Relaxed structures: Pt2Al3

The outermost plane of Al on both faces of a (10-10) film of Pt2Al3 was replaced by Si, Ti or Ga. The film has 15 atoms in its cell. They relaxed, at the in-plane lattice that an earlier step gave it.

A (10-10) film of Pt2Al3, about 11 Å thick, relaxed in PBEsol (VASP):
15
Lattice="4.2134 0 0 0 5.1844 0 0 0 22.7148" pbc="T T F"
Pt 0 0.912 6.628
Al 0 3.376 6.627
Al 2.107 0.212 7.631
Al 0 1.819 8.986
Pt 0 4.306 8.969
Pt 2.107 0.847 10.133
Al 2.107 3.359 10.129
Al 0 0 11.357
Al 2.107 1.825 12.586
Pt 2.107 4.338 12.582
Pt 0 0.879 13.746
Al 0 3.366 13.729
Al 2.107 4.972 15.084
Al 0 1.809 16.088
Pt 0 4.273 16.087

A (10-10) film of Pt2Al3, about 11 Å thick, with Si for the outermost Al, relaxed in PBEsol (VASP):
15
Lattice="4.2134 0 0 0 5.1844 0 0 0 22.493" pbc="T T F"
Pt 0 1.026 6.567
Si 0 3.392 6.565
Al 2.107 0.145 7.509
Pt 0 4.317 8.813
Al 0 1.836 8.905
Pt 2.107 0.845 10.026
Al 2.107 3.367 10.026
Al 0 0 11.246
Al 2.107 1.817 12.467
Pt 2.107 4.339 12.467
Al 0 3.348 13.588
Pt 0 0.868 13.68
Al 2.107 5.039 14.984
Si 0 1.793 15.928
Pt 0 4.158 15.926

A (10-10) film of Pt2Al3, about 11 Å thick, with Ti for the outermost Al, relaxed in PBEsol (VASP):
15
Lattice="4.2134 0 0 0 5.1844 0 0 0 22.493" pbc="T T F"
Pt 0 1.091 6.527
Ti 0 3.559 6.464
Al 2.107 0.164 7.433
Pt 0 4.315 8.831
Al 0 1.834 8.896
Pt 2.107 0.854 9.997
Al 2.107 3.373 10.023
Al 0 0 11.246
Al 2.107 1.811 12.47
Pt 2.107 4.331 12.496
Al 0 3.351 13.597
Pt 0 0.869 13.662
Al 2.107 5.02 15.06
Ti 0 1.626 16.029
Pt 0 4.094 15.966

A (10-10) film of Pt2Al3, about 11 Å thick, with Ga for the outermost Al, relaxed in PBEsol (VASP):
15
Lattice="4.2134 0 0 0 5.1844 0 0 0 22.493" pbc="T T F"
Ga 0 3.342 6.431
Pt 0 0.863 6.525
Al 2.107 0.191 7.545
Al 0 1.824 8.864
Pt 0 4.307 8.868
Pt 2.107 0.851 10.03
Al 2.107 3.358 10.017
Al 0 0 11.246
Al 2.107 1.826 12.476
Pt 2.107 4.334 12.463
Pt 0 0.878 13.625
Al 0 3.36 13.629
Al 2.107 4.993 14.948
Pt 0 4.322 15.968
Ga 0 1.842 16.062
